Relaxed structures: TiSnS4

In TiSnS4, one Sn atom in 4 was replaced by V, In or Sb. All runs used one cell of 24 atoms, in which the atoms and the lattice relaxed.

V substituting for Sn in TiSnS4 (P3m1), 1 in 4, spin-polarized, relaxed in PBE+D3(BJ) (VASP):
{"group": "P3m1", "cell": {"a": 7.001, "c": 11.323}, "sites": [["S", "1a", 0, 0, 0.2453], ["S", "1b", "1/3", "2/3", 0.0044], ["S", "1b", "1/3", "2/3", 0.4857], ["S", "1c", "2/3", "1/3", 0.7573], ["S", "3d", 0.16, 0.32, 0.7534], ["S", "3d", 0.3027, 0.1514, 0.4966], ["S", "3d", 0.3333, 0.1666, 0.0048], ["S", "3d", 0.5002, 0.0004, 0.2469], ["Sn", "3d", 0.5025, 0.0051, 0.6167], ["Ti", "1c", "2/3", "1/3", 0.1242], ["Ti", "3d", 0.1673, 0.3345, 0.1269], ["V", "1a", 0, 0, 0.6471]]}

In substituting for Sn in TiSnS4 (P3m1), 1 in 4, spin-polarized, relaxed in PBE+D3(BJ) (VASP):
{"group": "P3m1", "cell": {"a": 7.07, "c": 11.312}, "sites": [["In", "1a", 0, 0, 0.6231], ["S", "1a", 0, 0, 0.247], ["S", "1b", "1/3", "2/3", 0.0086], ["S", "1b", "1/3", "2/3", 0.4867], ["S", "1c", "2/3", "1/3", 0.758], ["S", "3d", 0.1696, 0.3392, 0.7581], ["S", "3d", 0.3327, 0.1664, 0.0078], ["S", "3d", 0.3386, 0.1693, 0.4869], ["S", "3d", 0.5004, 0.0007, 0.2465], ["Sn", "3d", 0, 0.5, 0.6227], ["Ti", "1c", "2/3", "1/3", 0.1263], ["Ti", "3d", 0.1669, 0.3339, 0.128]]}

Sb substituting for Sn in TiSnS4 (P3m1), 1 in 4, spin-polarized, relaxed in PBE+D3(BJ) (VASP):
{"group": "P3m1", "cell": {"a": 7.069, "c": 11.437}, "sites": [["S", "1a", 0, 0, 0.2449], ["S", "1b", "1/3", "2/3", 0.008], ["S", "1b", "1/3", "2/3", 0.4904], ["S", "1c", "2/3", "1/3", 0.7555], ["S", "3d", 0.1687, 0.3374, 0.7586], ["S", "3d", 0.332, 0.166, 0.0078], ["S", "3d", 0.3362, 0.1681, 0.4883], ["S", "3d", 0.5007, 0.0013, 0.2455], ["Sb", "1a", 0, 0, 0.6241], ["Sn", "3d", 0.0001, 0.5, 0.6232], ["Ti", "1c", "2/3", "1/3", 0.1202], ["Ti", "3d", 0.1681, 0.3362, 0.129]]}
